Relaxed structures: ZrSn2Se6

Sheets with different numbers of layers were taken from layered ZrSn2Se6, stacked as in the bulk. Each sheet stands free in vacuum, and its atoms and in-plane lattice relaxed.

ZrSn2Se6 (C2/m), relaxed in rev-vdW-DF2 (Quantum ESPRESSO):
{"group": "C2/m", "cell": {"a": 14.203, "b": 3.83, "c": 8.923, "beta": 103.28}, "sites": [["Se", "4i", 0.0303, 0.5, 0.3032], ["Se", "4i", 0.1357, 0, 0.0301], ["Se", "4i", 0.1957, 0, 0.6275], ["Sn", "4i", 0.1685, 0.5, 0.831], ["Zr", "2c", 0, 0, 0.5]]}

A sheet of ZrSn2Se6 (C2/m), 1 layer, relaxed in rev-vdW-DF2 (Quantum ESPRESSO):
9
Lattice="10.1726 -0.009 0 -0.7138 3.7523 0 0 0 16.2412" pbc="T T F"
Se 5.346 1.017 6.503
Se 1.773 2.281 6.531
Se 8.309 3.525 6.534
Zr 3.169 0.603 8.121
Sn 9.723 1.85 8.148
Sn 6.074 3.099 8.093
Se 0.992 0.189 9.739
Se 7.488 1.424 9.707
Se 3.852 2.677 9.71

A sheet of ZrSn2Se6 (C2/m), 2 layers, relaxed in rev-vdW-DF2 (Quantum ESPRESSO):
18
Lattice="10.1928 -0.0068 0 -0.7144 3.7555 0 0 0 22.3385" pbc="T T F"
Se 5.33 1.014 6.465
Se 1.775 2.283 6.511
Se 8.327 3.53 6.482
Sn 6.086 3.103 8.031
Zr 3.164 0.602 8.113
Sn 9.736 1.852 8.101
Se 0.974 0.185 9.71
Se 7.484 1.424 9.656
Se 3.855 2.679 9.682
Se 1.536 2.238 12.629
Se 5.219 0.993 12.683
Se 8.133 3.493 12.657
Sn 2.967 0.564 14.238
Zr 9.538 1.814 14.225
Sn 5.902 3.068 14.308
Se 0.735 0.14 15.828
Se 7.373 1.402 15.874
Se 3.661 2.642 15.856
